WRuIr2O8 (Cmm2)

The starting structure is that of RuO2 (P4_2/mnm), with 1/2 of the Ru replaced by Ir and 1/4 of the Ru replaced by W in one ordered arrangement.

We optimised the atoms and lattice with plane-wave r2SCAN in VASP, keeping the symmetry. For comparison we relaxed it with PBEsol (VASP) and the machine-learned potential PET-MAD-S 1.6.

Computing times, on virtual CPUs of a shared Intel Xeon server
Method | k-points | One run
r2SCAN (VASP) | 7×7×5 | not given
r2SCAN (GPAW) | 7×7×5 | 4.3 min on 8 CPUs
PBEsol (VASP) | 7×7×5 | not given
SCAN (VASP) | 7×7×5 | not given
PET-MAD-S 1.6 | n/a | under 1 s on 1 CPU
One run is the wall time to compute the 12-atom cell from scratch, at fixed geometry with those k-points, plus any analysis of its bands, orbitals and charges, which differs between methods.

The density of states is a broadened average over interpolated bands, and can be 20% or more from the value at the Fermi level itself.

Property | Method and value
Formation energy (eV/atom) | r2SCAN gives −1.334, PBEsol gives −1.245
Volume per atom (Å³) | r2SCAN gives 10.94, PBEsol gives 10.78, PET-MAD-S 1.6 gives 10.82
Bulk modulus (GPa) | PET-MAD-S 1.6 gives 239
Density of states within 0.4 eV of E_F (states/eV per atom) | r2SCAN gives 0.45, PBEsol gives 0.50

It has no band gap in r2SCAN, and the states at the Fermi level are mainly Ru d, Ir d and W d.

At 0 K, PET-MAD-S 1.6 finds no imaginary vibration in a supercell of 48 atoms.

data_WRuIr2O8
_symmetry_space_group_name_H-M 'Cmm2'
_symmetry_Int_Tables_number 35
_cell_length_a 6.451
_cell_length_b 6.559
_cell_length_c 6.203
_cell_angle_alpha 90
_cell_angle_beta 90
_cell_angle_gamma 90
loop_
_atom_site_label
_atom_site_fract_x
_atom_site_fract_y
_atom_site_fract_z
O1 0 0.2 0.2667
O2 0.3055 0 0.0018
O3 0 0.1898 0.7382
O4 0.3006 0 0.4989
Ru1 0 0.5 0.2454
W1 0 0 0.4905
Ir1 0 0 0.002
Ir2 0 0.5 0.7508